Relaxed structures: Co3Pd

In Co3Pd, every Co atom was replaced by Mn, Fe, Ni or Rh. Each began in the structure of Co3Pd, and the atoms and the lattice relaxed within its symmetry.

Rh3Pd (Imm2), relaxed in PBEsol (VASP):
{"group": "Imm2", "cell": {"a": 2.704, "b": 8.764, "c": 4.661}, "sites": [["Pd", "2a", 0, 0, 0.3313], ["Rh", "2b", 0, 0.5, 0.3324], ["Rh", "4d", 0, 0.2473, 0.6681]]}

Rh3Pd (Imm2), held on the lattice of Co3Pd, relaxed in PBEsol (VASP):
{"group": "Imm2", "cell": {"a": 2.568, "b": 8.192, "c": 4.397}, "sites": [["Pd", "2a", 0, 0, 0.3313], ["Rh", "2b", 0, 0.5, 0.3321], ["Rh", "4d", 0, 0.2486, 0.6683]]}
